Relaxed structures: Ga5As2Sb3

In Ga5As2Sb3, every Ga atom was replaced by Al or In. Each began in the structure of Ga5As2Sb3, and the atoms and the lattice relaxed within its symmetry.

Ga5As2Sb3 (R3m), relaxed in r2SCAN (our DFT code):
{"group": "R3m", "cell": {"a": 4.211, "c": 51.577}, "sites": [["As", "3a", 0, 0, 0.1494], ["As", "3a", 0, 0, 0.3508], ["Ga", "3a", 0, 0, 0.003], ["Ga", "3a", 0, 0, 0.197], ["Ga", "3a", 0, 0, 0.3985], ["Ga", "3a", 0, 0, 0.5998], ["Ga", "3a", 0, 0, 0.8015], ["Sb", "3a", 0, 0, 0.5486], ["Sb", "3a", 0, 0, 0.75], ["Sb", "3a", 0, 0, 0.9514]]}

Ga5As2Sb3 (R3m), relaxed in PBEsol (our DFT code):
{"group": "R3m", "cell": {"a": 4.2, "c": 51.433}, "sites": [["As", "3a", 0, 0, 0.6493], ["As", "3a", 0, 0, 0.8507], ["Ga", "3a", 0, 0, 0.1985], ["Ga", "3a", 0, 0, 0.4002], ["Ga", "3a", 0, 0, 0.6016], ["Ga", "3a", 0, 0, 0.8031], ["Ga", "3a", 0, 0, 0.9969], ["Sb", "3a", 0, 0, 0.0485], ["Sb", "3a", 0, 0, 0.2499], ["Sb", "3a", 0, 0, 0.4513]]}

Ga5As2Sb3 (R3m), relaxed in LDA (CP2K):
{"group": "R3m", "cell": {"a": 4.167, "c": 51.013}, "sites": [["As", "3a", 0, 0, 0.1493], ["As", "3a", 0, 0, 0.3507], ["Ga", "3a", 0, 0, 0.003], ["Ga", "3a", 0, 0, 0.197], ["Ga", "3a", 0, 0, 0.3985], ["Ga", "3a", 0, 0, 0.5998], ["Ga", "3a", 0, 0, 0.8015], ["Sb", "3a", 0, 0, 0.5487], ["Sb", "3a", 0, 0, 0.75], ["Sb", "3a", 0, 0, 0.9514]]}

Al5As2Sb3 (R3m), relaxed in r2SCAN (our DFT code):
{"group": "R3m", "cell": {"a": 4.227, "c": 51.88}, "sites": [["Al", "3a", 0, 0, 0.1984], ["Al", "3a", 0, 0, 0.4001], ["Al", "3a", 0, 0, 0.6018], ["Al", "3a", 0, 0, 0.8034], ["Al", "3a", 0, 0, 0.9968], ["As", "3a", 0, 0, 0.6493], ["As", "3a", 0, 0, 0.8509], ["Sb", "3a", 0, 0, 0.0482], ["Sb", "3a", 0, 0, 0.2498], ["Sb", "3a", 0, 0, 0.4514]]}

Al5As2Sb3 (R3m), relaxed in PBEsol (our DFT code):
{"group": "R3m", "cell": {"a": 4.217, "c": 51.754}, "sites": [["Al", "3a", 0, 0, 0.0033], ["Al", "3a", 0, 0, 0.1966], ["Al", "3a", 0, 0, 0.3982], ["Al", "3a", 0, 0, 0.5999], ["Al", "3a", 0, 0, 0.8016], ["As", "3a", 0, 0, 0.149], ["As", "3a", 0, 0, 0.3506], ["Sb", "3a", 0, 0, 0.5486], ["Sb", "3a", 0, 0, 0.7503], ["Sb", "3a", 0, 0, 0.9519]]}

Al5As2Sb3 (R3m), relaxed in LDA (CP2K):
{"group": "R3m", "cell": {"a": 4.183, "c": 51.292}, "sites": [["Al", "3a", 0, 0, 0.1984], ["Al", "3a", 0, 0, 0.4001], ["Al", "3a", 0, 0, 0.6017], ["Al", "3a", 0, 0, 0.8032], ["Al", "3a", 0, 0, 0.9969], ["As", "3a", 0, 0, 0.6494], ["As", "3a", 0, 0, 0.8509], ["Sb", "3a", 0, 0, 0.0483], ["Sb", "3a", 0, 0, 0.2498], ["Sb", "3a", 0, 0, 0.4514]]}

In5As2Sb3 (R3m), relaxed in r2SCAN (our DFT code):
{"group": "R3m", "cell": {"a": 4.513, "c": 55.293}, "sites": [["As", "3a", 0, 0, 0.6494], ["As", "3a", 0, 0, 0.8509], ["In", "3a", 0, 0, 0.1985], ["In", "3a", 0, 0, 0.4001], ["In", "3a", 0, 0, 0.6015], ["In", "3a", 0, 0, 0.803], ["In", "3a", 0, 0, 0.997], ["Sb", "3a", 0, 0, 0.0484], ["Sb", "3a", 0, 0, 0.2498], ["Sb", "3a", 0, 0, 0.4512]]}

In5As2Sb3 (R3m), relaxed in LDA (CP2K):
{"group": "R3m", "cell": {"a": 4.455, "c": 54.57}, "sites": [["As", "3a", 0, 0, 0.1491], ["As", "3a", 0, 0, 0.3505], ["In", "3a", 0, 0, 0.003], ["In", "3a", 0, 0, 0.1971], ["In", "3a", 0, 0, 0.3985], ["In", "3a", 0, 0, 0.5999], ["In", "3a", 0, 0, 0.8015], ["Sb", "3a", 0, 0, 0.5488], ["Sb", "3a", 0, 0, 0.7502], ["Sb", "3a", 0, 0, 0.9516]]}

Al5As2Sb3 (R3m), held on the lattice of Ga5As2Sb3, relaxed in r2SCAN (our DFT code):
{"group": "R3m", "cell": {"a": 4.212, "c": 51.577}, "sites": [["Al", "3a", 0, 0, 0.1984], ["Al", "3a", 0, 0, 0.4001], ["Al", "3a", 0, 0, 0.6018], ["Al", "3a", 0, 0, 0.8034], ["Al", "3a", 0, 0, 0.9967], ["As", "3a", 0, 0, 0.6494], ["As", "3a", 0, 0, 0.851], ["Sb", "3a", 0, 0, 0.0482], ["Sb", "3a", 0, 0, 0.2498], ["Sb", "3a", 0, 0, 0.4514]]}

Al5As2Sb3 (R3m), held on the lattice of Ga5As2Sb3, relaxed in PBEsol (our DFT code):
{"group": "R3m", "cell": {"a": 4.2, "c": 51.433}, "sites": [["Al", "3a", 0, 0, 0.1983], ["Al", "3a", 0, 0, 0.4001], ["Al", "3a", 0, 0, 0.6018], ["Al", "3a", 0, 0, 0.8034], ["Al", "3a", 0, 0, 0.9967], ["As", "3a", 0, 0, 0.6495], ["As", "3a", 0, 0, 0.8511], ["Sb", "3a", 0, 0, 0.0481], ["Sb", "3a", 0, 0, 0.2497], ["Sb", "3a", 0, 0, 0.4514]]}

Al5As2Sb3 (R3m), held on the lattice of Ga5As2Sb3, relaxed in LDA (CP2K):
{"group": "R3m", "cell": {"a": 4.167, "c": 51.014}, "sites": [["Al", "3a", 0, 0, 0.1984], ["Al", "3a", 0, 0, 0.4], ["Al", "3a", 0, 0, 0.6017], ["Al", "3a", 0, 0, 0.8032], ["Al", "3a", 0, 0, 0.9968], ["As", "3a", 0, 0, 0.6494], ["As", "3a", 0, 0, 0.851], ["Sb", "3a", 0, 0, 0.0482], ["Sb", "3a", 0, 0, 0.2498], ["Sb", "3a", 0, 0, 0.4514]]}
